Relaxed structures: Ti4O

In Ti4O, a fraction x of the O atoms was replaced by C. Every composition used one cell of 10 atoms with 2 of these sites, and the atoms and the lattice relaxed.

Ti4O (Pm-3m), relaxed in LDA+U (VASP):
{"group": "Pm-3m", "cell": {"a": 4.178}, "sites": [["O", "1b", 0.5, 0.5, 0.5], ["Ti", "1a", 0, 0, 0], ["Ti", "3c", 0, 0.5, 0.5]]}

Ti4O (Pm-3m), relaxed in SCAN (VASP):
{"group": "Pm-3m", "cell": {"a": 4.145}, "sites": [["O", "1b", 0.5, 0.5, 0.5], ["Ti", "1a", 0, 0, 0], ["Ti", "3c", 0, 0.5, 0.5]]}

Ti4O (Pm-3m), relaxed in mBEEF (VASP):
{"group": "Pm-3m", "cell": {"a": 4.139}, "sites": [["O", "1b", 0.5, 0.5, 0.5], ["Ti", "1a", 0, 0, 0], ["Ti", "3c", 0, 0.5, 0.5]]}

Ti4O (Pm-3m), relaxed in HSEsol (our DFT code):
{"group": "Pm-3m", "cell": {"a": 4.097}, "sites": [["O", "1b", 0.5, 0.5, 0.5], ["Ti", "1a", 0, 0, 0], ["Ti", "3c", 0, 0.5, 0.5]]}

Ti4O (Pm-3m), relaxed in WC (SIESTA):
{"group": "Pm-3m", "cell": {"a": 4.117}, "sites": [["O", "1b", 0.5, 0.5, 0.5], ["Ti", "1a", 0, 0, 0], ["Ti", "3c", 0, 0.5, 0.5]]}

Ti8CO (Fm-3m), relaxed in PBEsol (our DFT code):
{"group": "Fm-3m", "cell": {"a": 8.289}, "sites": [["C", "4a", 0, 0, 0], ["O", "4b", 0, 0, 0.5], ["Ti", "8c", 0.25, 0.25, 0.25], ["Ti", "24e", 0, 0, 0.251]]}

Ti8CO (Fm-3m), relaxed in LDA+U (VASP):
{"group": "Fm-3m", "cell": {"a": 8.42}, "sites": [["C", "4a", 0, 0, 0], ["O", "4b", 0, 0, 0.5], ["Ti", "8c", 0.25, 0.25, 0.25], ["Ti", "24e", 0, 0, 0.2508]]}

Ti8CO (Fm-3m), relaxed in SCAN (VASP):
{"group": "Fm-3m", "cell": {"a": 8.36}, "sites": [["C", "4a", 0, 0, 0], ["O", "4b", 0, 0, 0.5], ["Ti", "8c", 0.25, 0.25, 0.25], ["Ti", "24e", 0, 0, 0.2502]]}

Ti8CO (Fm-3m), relaxed in mBEEF (VASP):
{"group": "Fm-3m", "cell": {"a": 8.345}, "sites": [["C", "4a", 0, 0, 0], ["O", "4b", 0, 0, 0.5], ["Ti", "8c", 0.25, 0.25, 0.25], ["Ti", "24e", 0, 0, 0.2502]]}

Ti8CO (Fm-3m), relaxed in HSE06 (our DFT code):
{"group": "Fm-3m", "cell": {"a": 8.334}, "sites": [["C", "4a", 0, 0, 0], ["O", "4b", 0, 0, 0.5], ["Ti", "8c", 0.25, 0.25, 0.25], ["Ti", "24e", 0, 0, 0.251]]}

Ti8CO (Fm-3m), relaxed in HSEsol (our DFT code):
{"group": "Fm-3m", "cell": {"a": 8.269}, "sites": [["C", "4a", 0, 0, 0], ["O", "4b", 0, 0, 0.5], ["Ti", "8c", 0.25, 0.25, 0.25], ["Ti", "24e", 0, 0, 0.2514]]}

Ti8CO (Fm-3m), relaxed in WC (SIESTA):
{"group": "Fm-3m", "cell": {"a": 8.305}, "sites": [["C", "4a", 0, 0, 0], ["O", "4b", 0, 0, 0.5], ["Ti", "8c", 0.25, 0.25, 0.25], ["Ti", "24e", 0, 0, 0.2508]]}

Ti4C (Pm-3m), relaxed in r2SCAN (our DFT code):
{"group": "Pm-3m", "cell": {"a": 4.223}, "sites": [["C", "1b", 0.5, 0.5, 0.5], ["Ti", "1a", 0, 0, 0], ["Ti", "3c", 0, 0.5, 0.5]]}

Ti4C (Pm-3m), relaxed in PBEsol (our DFT code):
{"group": "Pm-3m", "cell": {"a": 4.184}, "sites": [["C", "1b", 0.5, 0.5, 0.5], ["Ti", "1a", 0, 0, 0], ["Ti", "3c", 0, 0.5, 0.5]]}

Ti4C (Pm-3m), relaxed in SCAN (VASP):
{"group": "Pm-3m", "cell": {"a": 4.22}, "sites": [["C", "1b", 0.5, 0.5, 0.5], ["Ti", "1a", 0, 0, 0], ["Ti", "3c", 0, 0.5, 0.5]]}

Ti4C (Pm-3m), relaxed in mBEEF (VASP):
{"group": "Pm-3m", "cell": {"a": 4.21}, "sites": [["C", "1b", 0.5, 0.5, 0.5], ["Ti", "1a", 0, 0, 0], ["Ti", "3c", 0, 0.5, 0.5]]}

Ti4C (Pm-3m), relaxed in HSE06 (our DFT code):
{"group": "Pm-3m", "cell": {"a": 4.206}, "sites": [["C", "1b", 0.5, 0.5, 0.5], ["Ti", "1a", 0, 0, 0], ["Ti", "3c", 0, 0.5, 0.5]]}

Ti4C (Pm-3m), relaxed in HSEsol (our DFT code):
{"group": "Pm-3m", "cell": {"a": 4.175}, "sites": [["C", "1b", 0.5, 0.5, 0.5], ["Ti", "1a", 0, 0, 0], ["Ti", "3c", 0, 0.5, 0.5]]}

Ti4C (Pm-3m), relaxed in WC (SIESTA):
{"group": "Pm-3m", "cell": {"a": 4.191}, "sites": [["C", "1b", 0.5, 0.5, 0.5], ["Ti", "1a", 0, 0, 0], ["Ti", "3c", 0, 0.5, 0.5]]}
